Relaxed structures: Fe2CoNiB2

In Fe2CoNiB2, every Ni atom was replaced by Mn or Pt. Each began in the structure of Fe2CoNiB2, and the atoms and the lattice relaxed within its symmetry.

Fe2CoPtB2 (Fmm2), held on the lattice of Fe2CoNiB2, spin-polarized, relaxed in LDA (VASP):
{"group": "Fmm2", "cell": {"a": 4.094, "b": 6.839, "c": 7.052}, "sites": [["B", "8b", 0.25, 0.25, 0.2585], ["Co", "4a", 0, 0, 0.3299], ["Fe", "8c", 0, 0.1653, 0.9981], ["Pt", "4a", 0, 0, 0.6569]]}
